Relaxed structures: K2Sn2O3

Biaxial strain was applied to K2Sn2O3 in the (111) plane. Positive strain is tensile. Indices refer to the conventional cell of the ordered crystal (I213). The atoms and the rest of the lattice relaxed, so that the only stress is the imposed one.

K2Sn2O3 (I213), -0.8% biaxial strain in the (111) plane, relaxed in PBEsol (VASP):
{"group": "R3", "cell": {"a": 11.667, "c": 7.23}, "sites": [["K", "3a", 0, 0, 0.4779], ["K", "9b", 0.1593, 0.3397, 0.8407], ["O", "9b", 0.0094, 0.2433, 0.5157], ["O", "9b", 0.0753, 0.9003, 0.1516], ["Sn", "3a", 0, 0, 0.0052], ["Sn", "9b", 0.165, 0.3334, 0.331]]}

K2Sn2O3 (I213), +0.8% biaxial strain in the (111) plane, relaxed in PBEsol (VASP):
{"group": "R3", "cell": {"a": 11.855, "c": 7.174}, "sites": [["K", "3a", 0, 0, 0.9807], ["K", "9b", 0.1603, 0.3408, 0.3398], ["O", "9b", 0.0059, 0.2414, 0.0149], ["O", "9b", 0.0762, 0.9025, 0.6511], ["Sn", "3a", 0, 0, 0.5054], ["Sn", "9b", 0.0036, 0.4982, 0.4988]]}

K2Sn2O3 (I213), +1.6% biaxial strain in the (111) plane, relaxed in PBEsol (VASP):
{"group": "R3", "cell": {"a": 11.949, "c": 7.15}, "sites": [["K", "3a", 0, 0, 0.9818], ["K", "9b", 0.1607, 0.3413, 0.3395], ["O", "9b", 0.0044, 0.2407, 0.0146], ["O", "9b", 0.0767, 0.9037, 0.6509], ["Sn", "3a", 0, 0, 0.5055], ["Sn", "9b", 0.0052, 0.498, 0.4992]]}

K2Sn2O3 (I213), +1.6% biaxial strain in the (111) plane, other dimensions held, relaxed in PBEsol (VASP):
{"group": "R3", "cell": {"a": 11.949, "c": 7.202}, "sites": [["K", "3a", 0, 0, 0.9815], ["K", "9b", 0.1605, 0.3408, 0.3396], ["O", "9b", 0.005, 0.2416, 0.014], ["O", "9b", 0.0769, 0.9039, 0.6519], ["Sn", "3a", 0, 0, 0.5075], ["Sn", "9b", 0.0049, 0.4974, 0.4982]]}
